Relaxed structures: TaSnSe4

Sheets with different numbers of (100) layers were taken from layered TaSnSe4, stacked as in the bulk. Indices refer to the conventional cell of the ordered crystal (P2/m). On the hexagonal axes of the simpler crystal in which Sn and Ta aren't told apart, (100) is of the type {0001}. Each sheet stands free in vacuum, and its atoms and in-plane lattice relaxed.

TaSnSe4 (P2/m), relaxed in LDA (SIESTA):
{"group": "P2/m", "cell": {"a": 5.773, "b": 3.622, "c": 6.776, "beta": 91.35}, "sites": [["Se", "2m", 0.2648, 0, 0.3505], ["Se", "2n", 0.2711, 0.5, 0.8045], ["Sn", "1a", 0, 0, 0], ["Ta", "1f", 0, 0.5, 0.5]]}

A sheet of TaSnSe4 (P2/m), 1 layer, relaxed in PBE+D3(BJ) (GPAW):
6
Lattice="6.7504 0 0 0 3.6245 0 0 0 16.1431" pbc="T T F"
Se 2.315 0 6.515
Se 5.439 1.812 6.496
Sn 0 0 8.072
Ta 3.375 1.812 8.072
Se 4.435 0 9.629
Se 1.311 1.812 9.647

A sheet of TaSnSe4 (P2/m), 1 layer, relaxed in LDA (SIESTA):
6
Lattice="6.7187 0 0 0 3.6087 0 0 0 16.1431" pbc="T T F"
Se 2.311 0 6.534
Se 5.394 1.804 6.504
Sn 0 0 8.072
Ta 3.359 1.804 8.072
Se 4.407 0 9.61
Se 1.324 1.804 9.639

A sheet of TaSnSe4 (P2/m), 2 layers, relaxed in PBE+D3(BJ) (GPAW):
12
Lattice="6.755 0 0 0 3.6243 0 0 0 22.0542" pbc="T T F"
Se 2.359 0 6.514
Se 5.39 1.812 6.467
Sn 0.008 0 7.946
Ta 3.35 1.812 8.148
Se 4.471 0 9.622
Se 1.269 1.812 9.61
Se 2.42 0 12.432
Se 5.622 1.812 12.445
Ta 3.541 1.812 13.907
Sn 0.127 0 14.108
Se 4.531 0 15.54
Se 1.501 1.812 15.588

A sheet of TaSnSe4 (P2/m), 2 layers, relaxed in LDA (SIESTA):
12
Lattice="6.7351 0 0 0 3.6174 0 0 0 22.0542" pbc="T T F"
Se 5.34 1.809 6.537
Se 2.381 0 6.607
Sn 0.013 0 7.977
Ta 3.342 1.809 8.243
Se 4.464 0 9.675
Se 1.284 1.809 9.666
Se 2.407 0 12.379
Se 5.586 1.809 12.389
Ta 3.528 1.809 13.811
Sn 0.122 0 14.077
Se 4.489 0 15.447
Se 1.53 1.809 15.517

A sheet of TaSnSe4 (P2/m), 3 layers, relaxed in PBE+D3(BJ) (GPAW):
18
Lattice="6.7591 0 0 0 3.6251 0 0 0 27.9653" pbc="T T F"
Se 2.364 0 6.502
Se 5.397 1.813 6.46
Sn 0.014 0 7.936
Ta 3.352 1.813 8.138
Se 4.475 0 9.606
Se 1.274 1.813 9.602
Se 2.457 0 12.431
Se 5.574 1.813 12.414
Sn 0.136 0 13.983
Ta 3.515 1.813 13.983
Se 4.574 0 15.534
Se 1.456 1.813 15.552
Se 2.556 0 18.359
Se 5.756 1.813 18.363
Ta 3.678 1.813 19.828
Sn 0.257 0 20.029
Se 4.667 0 21.463
Se 1.633 1.813 21.505

A sheet of TaSnSe4 (P2/m), 3 layers, relaxed in LDA (SIESTA):
18
Lattice="6.749 0 0 0 3.6179 0 0 0 27.9653" pbc="T T F"
Se 5.355 1.809 6.604
Se 2.381 0 6.659
Sn 0.018 0 8.044
Ta 3.344 1.809 8.295
Se 4.464 0 9.724
Se 1.291 1.809 9.73
Se 2.463 0 12.449
Se 5.534 1.809 12.415
Sn 0.135 0 13.983
Ta 3.51 1.809 13.983
Se 4.557 0 15.517
Se 1.486 1.809 15.55
Se 2.556 0 18.241
Se 5.729 1.809 18.235
Ta 3.675 1.809 19.67
Sn 0.253 0 19.922
Se 4.639 0 21.306
Se 1.665 1.809 21.362
